WHf2TiO8 (C222)

WHf2TiO8 was modelled from WTi3O8 (C222; itself made from TiO2 by substitution) by replacing 66.7% of the Ti by Hf in an ordered pattern.

The geometry is from PBEsol (VASP, 520 eV cutoff) under symmetry constraints. Single-point runs followed with r2SCAN (VASP). Values from the machine-learned potential MACE-MPA-0 follow a separate relaxation.

Computing times, on virtual CPUs of a shared server
Method | k-points | One run
PBEsol (VASP) | 7×7×6 | 2.4 min on 8 CPUs
r2SCAN (VASP) | 7×7×6 | 5.7 min on 12 CPUs
MACE-MPA-0 | n/a | under 1 s on 1 CPU
One run is the wall time to compute the 12-atom cell from scratch, at fixed geometry with those k-points, plus any analysis of its bands, orbitals and charges, which differs between methods.

PBEsol often misses the gap of magnetic compounds like this one. The spins were started parallel, and another order may lie lower.

Property | Method and value
Formation energy (eV/atom) | PBEsol gives −2.998
Spin moment per atom (μB) | PBEsol gives 0.13, r2SCAN gives 0.16
Volume per atom (Å³) | PBEsol gives 12.88, MACE-MPA-0 gives 13.55
Bulk modulus (GPa) | MACE-MPA-0 gives 155

It has no band gap in PBEsol, and the states at the Fermi level are mainly W d and Ti d. Local-orbital PBEsol in the program CP2K has no result, as it didn't converge within the allowed steps.

At 0 K, MACE-MPA-0 finds no imaginary vibration at the zone centre. Its PBEsol energy of mixing from WTi3O8 and WHf3O8 in the C222 structure is −22 meV/atom.

The crystal is orthorhombic (C222). Its primitive cell in extended XYZ format, in Å:
12
Lattice="0 -2.7745 -5.0176 0 -2.7745 5.0176 -5.5508 0 0" pbc="T T T"
O -2.775 -2.775 -2.983
O -4.16 -4.17 -0.369
O -2.775 -2.775 2.983
O -4.16 -1.379 0.369
O 0 -2.775 1.988
O -1.391 -1.379 -0.369
O 0 -2.775 -1.988
O -1.391 -4.17 0.369
Hf -4.185 -1.387 2.509
Hf -1.366 -1.387 -2.509
Ti 0 -2.775 0
W -2.775 0 0